Relaxed structures: GeSi2N4

One point defect at a time was put into GeSi2N4: N vacancy (site 1 of 4); Si vacancy (site 1 of 2). The perfect cell has 28 atoms. Its lattice was held, and the atoms relaxed.

A neutral N vacancy (site 1 of 4) in GeSi2N4 (Cc), 28-atom cell, spin-polarized, relaxed in PBE (VASP):
27
Lattice="-6.5775 0 0.0066 -0.0047 -4.6964 4.6883 -0.0047 4.6964 4.6883" pbc="T T T"
Si -1.643 -0.598 0.611
Ge -4.92 -1.753 1.759
N -4.699 0.065 2.095
N -0.09 2.036 2.2
N -1.843 -0.268 2.358
N -3.16 2.322 2.58
N -6.384 -2.37 2.763
Si -3.271 0.602 2.958
Si -0.875 -1.202 3.52
Ge -6.579 1.732 4.054
Ge -3.544 -3.001 4.227
N -6.385 -0.09 4.402
N -1.925 -2.05 4.62
N -5.115 2.675 4.627
N -0.212 -4.427 4.694
N -3.486 0.38 4.71
N -1.456 2.373 5.032
Si -4.922 -0.502 5.302
Si -5.688 -3.591 5.788
Si -2.453 1.209 5.897
Ge -1.631 -1.729 6.386
N -1.409 0.085 6.747
N -3.465 2.028 7.041
N -5.133 -0.25 7.062
Si -6.58 0.592 7.662
Si -4.105 -1.188 8.18
N -3.043 -0.146 9.077
